Relaxed structures: Ti3NbCo12

Hydrostatic pressure was applied to Ti3NbCo12. The atoms and the lattice relaxed at each pressure.

Ti3NbCo12 (Cmmm), relaxed in LAK (VASP):
{"group": "Cmmm", "cell": {"a": 7.231, "b": 10.228, "c": 5.115}, "sites": [["Co", "2a", 0, 0, 0], ["Co", "2b", 0, 0.5, 0], ["Co", "4j", 0, 0.2481, 0.5], ["Co", "16r", 0.2475, 0.126, 0.2477], ["Nb", "2c", 0, 0.5, 0.5], ["Ti", "2d", 0, 0, 0.5], ["Ti", "4i", 0, 0.2516, 0]]}

Ti3NbCo12 (Cmmm), at 2.5 GPa, relaxed in PBEsol (VASP):
{"group": "Cmmm", "cell": {"a": 7.047, "b": 9.978, "c": 4.987}, "sites": [["Co", "2a", 0, 0, 0], ["Co", "2b", 0, 0.5, 0], ["Co", "4j", 0, 0.2485, 0.5], ["Co", "16r", 0.2474, 0.1259, 0.2482], ["Nb", "2c", 0, 0.5, 0.5], ["Ti", "2d", 0, 0, 0.5], ["Ti", "4i", 0, 0.2521, 0]]}

Ti3NbCo12 (Cmmm), at 5 GPa, relaxed in PBEsol (VASP):
{"group": "Cmmm", "cell": {"a": 7.025, "b": 9.946, "c": 4.971}, "sites": [["Co", "2a", 0, 0, 0], ["Co", "2b", 0, 0.5, 0], ["Co", "4j", 0, 0.2485, 0.5], ["Co", "16r", 0.2473, 0.1259, 0.2482], ["Nb", "2c", 0, 0.5, 0.5], ["Ti", "2d", 0, 0, 0.5], ["Ti", "4i", 0, 0.2521, 0]]}

Ti3NbCo12 (Cmmm), at 10 GPa, relaxed in PBEsol (VASP):
{"group": "Cmmm", "cell": {"a": 6.982, "b": 9.888, "c": 4.942}, "sites": [["Co", "2a", 0, 0, 0], ["Co", "2b", 0, 0.5, 0], ["Co", "4j", 0, 0.2485, 0.5], ["Co", "16r", 0.2472, 0.1259, 0.2481], ["Nb", "2c", 0, 0.5, 0.5], ["Ti", "2d", 0, 0, 0.5], ["Ti", "4i", 0, 0.2521, 0]]}

Ti3NbCo12 (Cmmm), at 10 GPa, relaxed in LAK (VASP):
{"group": "Cmmm", "cell": {"a": 7.133, "b": 10.09, "c": 5.045}, "sites": [["Co", "2a", 0, 0, 0], ["Co", "2b", 0, 0.5, 0], ["Co", "4j", 0, 0.2483, 0.5], ["Co", "16r", 0.2473, 0.126, 0.2476], ["Nb", "2c", 0, 0.5, 0.5], ["Ti", "2d", 0, 0, 0.5], ["Ti", "4i", 0, 0.2516, 0]]}
